Relaxed structures: Hf2Cu

Biaxial strain was applied to Hf2Cu in the (001) plane. Positive strain is tensile. The atoms and the rest of the lattice relaxed, so that the only stress is the imposed one.

Hf2Cu (I4/mmm), relaxed in r2SCAN (our DFT code):
{"group": "I4/mmm", "cell": {"a": 3.16, "c": 11.135}, "sites": [["Cu", "2a", 0, 0, 0], ["Hf", "4e", 0, 0, 0.3441]]}

Hf2Cu (I4/mmm), relaxed in vdW-DF-C09 (SIESTA):
{"group": "I4/mmm", "cell": {"a": 3.134, "c": 11.015}, "sites": [["Cu", "2a", 0, 0, 0], ["Hf", "4e", 0, 0, 0.3442]]}

Hf2Cu (I4/mmm), -1.6% biaxial strain in the (001) plane, relaxed in r2SCAN (our DFT code):
{"group": "I4/mmm", "cell": {"a": 3.11, "c": 11.335}, "sites": [["Cu", "2a", 0, 0, 0], ["Hf", "4e", 0, 0, 0.344]]}

Hf2Cu (I4/mmm), -1.6% biaxial strain in the (001) plane, relaxed in PBEsol (VASP):
{"group": "I4/mmm", "cell": {"a": 3.084, "c": 11.207}, "sites": [["Cu", "2a", 0, 0, 0], ["Hf", "4e", 0, 0, 0.3439]]}

Hf2Cu (I4/mmm), -0.8% biaxial strain in the (001) plane, relaxed in r2SCAN (our DFT code):
{"group": "I4/mmm", "cell": {"a": 3.135, "c": 11.234}, "sites": [["Cu", "2a", 0, 0, 0], ["Hf", "4e", 0, 0, 0.3441]]}

Hf2Cu (I4/mmm), -0.8% biaxial strain in the (001) plane, relaxed in PBEsol (VASP):
{"group": "I4/mmm", "cell": {"a": 3.109, "c": 11.107}, "sites": [["Cu", "2a", 0, 0, 0], ["Hf", "4e", 0, 0, 0.344]]}

Hf2Cu (I4/mmm), +0.8% biaxial strain in the (001) plane, relaxed in r2SCAN (our DFT code):
{"group": "I4/mmm", "cell": {"a": 3.185, "c": 11.04}, "sites": [["Cu", "2a", 0, 0, 0], ["Hf", "4e", 0, 0, 0.3441]]}

Hf2Cu (I4/mmm), +0.8% biaxial strain in the (001) plane, relaxed in PBEsol (VASP):
{"group": "I4/mmm", "cell": {"a": 3.159, "c": 10.902}, "sites": [["Cu", "2a", 0, 0, 0], ["Hf", "4e", 0, 0, 0.3441]]}

Hf2Cu (I4/mmm), +1.6% biaxial strain in the (001) plane, relaxed in r2SCAN (our DFT code):
{"group": "I4/mmm", "cell": {"a": 3.211, "c": 10.946}, "sites": [["Cu", "2a", 0, 0, 0], ["Hf", "4e", 0, 0, 0.3441]]}

Hf2Cu (I4/mmm), +1.6% biaxial strain in the (001) plane, relaxed in PBEsol (VASP):
{"group": "I4/mmm", "cell": {"a": 3.184, "c": 10.797}, "sites": [["Cu", "2a", 0, 0, 0], ["Hf", "4e", 0, 0, 0.3442]]}

Hf2Cu (I4/mmm), +1.6% biaxial strain in the (001) plane, relaxed in vdW-DF-C09 (SIESTA):
{"group": "I4/mmm", "cell": {"a": 3.184, "c": 10.801}, "sites": [["Cu", "2a", 0, 0, 0], ["Hf", "4e", 0, 0, 0.3443]]}

Hf2Cu (I4/mmm), +1.6% biaxial strain in the (001) plane, other dimensions held, relaxed in r2SCAN (our DFT code):
{"group": "I4/mmm", "cell": {"a": 3.211, "c": 11.135}, "sites": [["Cu", "2a", 0, 0, 0], ["Hf", "4e", 0, 0, 0.3438]]}

Hf2Cu (I4/mmm), +1.6% biaxial strain in the (001) plane, other dimensions held, relaxed in PBEsol (VASP):
{"group": "I4/mmm", "cell": {"a": 3.184, "c": 11.006}, "sites": [["Cu", "2a", 0, 0, 0], ["Hf", "4e", 0, 0, 0.3438]]}
